Relaxed structures: Mg2Pr

One point defect at a time was put into Mg2Pr: Mg vacancy; Pr-on-Mg antisite; Mg-on-Pr antisite. The perfect cell has 24 atoms. Its lattice was held, and the atoms relaxed.

Mg2Pr (Fd-3m), spin-polarized, relaxed in PBE:
{"group": "Fd-3m", "origin": 2, "cell": {"a": 8.733}, "sites": [["Mg", "16c", 0, 0, 0], ["Pr", "8b", 0.125, 0.125, 0.625]]}

Mg2Pr (Fd-3m), spin-polarized, relaxed in r2SCAN:
{"group": "Fd-3m", "origin": 2, "cell": {"a": 8.803}, "sites": [["Mg", "16c", 0, 0, 0], ["Pr", "8b", 0.125, 0.125, 0.625]]}

A neutral Mg-on-Pr antisite in Mg2Pr (Fd-3m), 24-atom cell, spin-polarized, relaxed in PBE:
{"group": "P-43m", "cell": {"a": 8.733}, "sites": [["Mg", "1a", 0, 0, 0], ["Mg", "4e", 0.375, 0.375, 0.375], ["Mg", "12i", 0.1244, 0.1244, 0.3741], ["Pr", "3c", 0, 0.5, 0.5], ["Pr", "4e", 0.2492, 0.2492, 0.7508]]}

A neutral Mg-on-Pr antisite in Mg2Pr (Fd-3m), 24-atom cell, spin-polarized, relaxed in r2SCAN:
{"group": "P-43m", "cell": {"a": 8.803}, "sites": [["Mg", "1a", 0, 0, 0], ["Mg", "4e", 0.3749, 0.3749, 0.3749], ["Mg", "12i", 0.1239, 0.1239, 0.3732], ["Pr", "3c", 0, 0.5, 0.5], ["Pr", "4e", 0.2497, 0.2497, 0.7503]]}
